Relaxed structures: HfTi3Si4

Hydrostatic pressure was applied to HfTi3Si4. The atoms and the lattice relaxed at each pressure.

HfTi3Si4 (Pmmm), unstable to distortion according to a learned potential, relaxed in r2SCAN (VASP):
{"group": "Pmmm", "cell": {"a": 3.694, "b": 3.832, "c": 8.57}, "sites": [["Hf", "1c", 0, 0, 0.5], ["Si", "1f", 0.5, 0.5, 0], ["Si", "1h", 0.5, 0.5, 0.5], ["Si", "2r", 0, 0.5, 0.2407], ["Ti", "1a", 0, 0, 0], ["Ti", "2s", 0.5, 0, 0.2387]]}

HfTi3Si4 (Pmmm), unstable to distortion according to a learned potential, relaxed in SCAN (VASP):
{"group": "Pmmm", "cell": {"a": 3.665, "b": 3.816, "c": 8.694}, "sites": [["Hf", "1c", 0, 0, 0.5], ["Si", "1f", 0.5, 0.5, 0], ["Si", "1h", 0.5, 0.5, 0.5], ["Si", "2r", 0, 0.5, 0.2419], ["Ti", "1a", 0, 0, 0], ["Ti", "2s", 0.5, 0, 0.241]]}

HfTi3Si4 (Pmmm), unstable to distortion according to a learned potential, relaxed in LDA (SIESTA):
{"group": "Pmmm", "cell": {"a": 3.649, "b": 3.802, "c": 8.376}, "sites": [["Hf", "1c", 0, 0, 0.5], ["Si", "1f", 0.5, 0.5, 0], ["Si", "1h", 0.5, 0.5, 0.5], ["Si", "2r", 0, 0.5, 0.2411], ["Ti", "1a", 0, 0, 0], ["Ti", "2s", 0.5, 0, 0.2387]]}

HfTi3Si4 (Pmmm), at 2.5 GPa, relaxed in r2SCAN (VASP):
{"group": "Pmmm", "cell": {"a": 3.679, "b": 3.823, "c": 8.463}, "sites": [["Hf", "1c", 0, 0, 0.5], ["Si", "1f", 0.5, 0.5, 0], ["Si", "1h", 0.5, 0.5, 0.5], ["Si", "2r", 0, 0.5, 0.241], ["Ti", "1a", 0, 0, 0], ["Ti", "2s", 0.5, 0, 0.2387]]}

HfTi3Si4 (Pmmm), at 2.5 GPa, relaxed in PBEsol (GPAW):
{"group": "Pmmm", "cell": {"a": 3.664, "b": 3.814, "c": 8.384}, "sites": [["Hf", "1c", 0, 0, 0.5], ["Si", "1f", 0.5, 0.5, 0], ["Si", "1h", 0.5, 0.5, 0.5], ["Si", "2r", 0, 0.5, 0.2413], ["Ti", "1a", 0, 0, 0], ["Ti", "2s", 0.5, 0, 0.2386]]}

HfTi3Si4 (Pmmm), at 2.5 GPa, relaxed in LDA (SIESTA):
{"group": "Pmmm", "cell": {"a": 3.634, "b": 3.791, "c": 8.294}, "sites": [["Hf", "1c", 0, 0, 0.5], ["Si", "1f", 0.5, 0.5, 0], ["Si", "1h", 0.5, 0.5, 0.5], ["Si", "2r", 0, 0.5, 0.2412], ["Ti", "1a", 0, 0, 0], ["Ti", "2s", 0.5, 0, 0.2388]]}

HfTi3Si4 (Pmmm), at 5 GPa, relaxed in r2SCAN (VASP):
{"group": "Pmmm", "cell": {"a": 3.665, "b": 3.812, "c": 8.374}, "sites": [["Hf", "1c", 0, 0, 0.5], ["Si", "1f", 0.5, 0.5, 0], ["Si", "1h", 0.5, 0.5, 0.5], ["Si", "2r", 0, 0.5, 0.2413], ["Ti", "1a", 0, 0, 0], ["Ti", "2s", 0.5, 0, 0.2388]]}

HfTi3Si4 (Pmmm), at 5 GPa, relaxed in PBEsol (GPAW):
{"group": "Pmmm", "cell": {"a": 3.649, "b": 3.803, "c": 8.308}, "sites": [["Hf", "1c", 0, 0, 0.5], ["Si", "1f", 0.5, 0.5, 0], ["Si", "1h", 0.5, 0.5, 0.5], ["Si", "2r", 0, 0.5, 0.2414], ["Ti", "1a", 0, 0, 0], ["Ti", "2s", 0.5, 0, 0.2386]]}

HfTi3Si4 (Pmmm), at 5 GPa, relaxed in LDA (SIESTA):
{"group": "Pmmm", "cell": {"a": 3.62, "b": 3.779, "c": 8.223}, "sites": [["Hf", "1c", 0, 0, 0.5], ["Si", "1f", 0.5, 0.5, 0], ["Si", "1h", 0.5, 0.5, 0.5], ["Si", "2r", 0, 0.5, 0.2414], ["Ti", "1a", 0, 0, 0], ["Ti", "2s", 0.5, 0, 0.2388]]}

HfTi3Si4 (Pmmm), at 7.5 GPa, relaxed in r2SCAN (VASP):
{"group": "Pmmm", "cell": {"a": 3.651, "b": 3.803, "c": 8.293}, "sites": [["Hf", "1c", 0, 0, 0.5], ["Si", "1f", 0.5, 0.5, 0], ["Si", "1h", 0.5, 0.5, 0.5], ["Si", "2r", 0, 0.5, 0.2415], ["Ti", "1a", 0, 0, 0], ["Ti", "2s", 0.5, 0, 0.2389]]}

HfTi3Si4 (Pmmm), at 7.5 GPa, relaxed in PBEsol (GPAW):
{"group": "Pmmm", "cell": {"a": 3.635, "b": 3.791, "c": 8.243}, "sites": [["Hf", "1c", 0, 0, 0.5], ["Si", "1f", 0.5, 0.5, 0], ["Si", "1h", 0.5, 0.5, 0.5], ["Si", "2r", 0, 0.5, 0.2414], ["Ti", "1a", 0, 0, 0], ["Ti", "2s", 0.5, 0, 0.2387]]}

HfTi3Si4 (Pmmm), at 7.5 GPa, relaxed in SCAN (VASP):
{"group": "Pmmm", "cell": {"a": 3.63, "b": 3.788, "c": 8.356}, "sites": [["Hf", "1c", 0, 0, 0.5], ["Si", "1f", 0.5, 0.5, 0], ["Si", "1h", 0.5, 0.5, 0.5], ["Si", "2r", 0, 0.5, 0.2414], ["Ti", "1a", 0, 0, 0], ["Ti", "2s", 0.5, 0, 0.2399]]}

HfTi3Si4 (Pmmm), at 7.5 GPa, relaxed in LDA (SIESTA):
{"group": "Pmmm", "cell": {"a": 3.608, "b": 3.768, "c": 8.155}, "sites": [["Hf", "1c", 0, 0, 0.5], ["Si", "1f", 0.5, 0.5, 0], ["Si", "1h", 0.5, 0.5, 0.5], ["Si", "2r", 0, 0.5, 0.2414], ["Ti", "1a", 0, 0, 0], ["Ti", "2s", 0.5, 0, 0.2389]]}
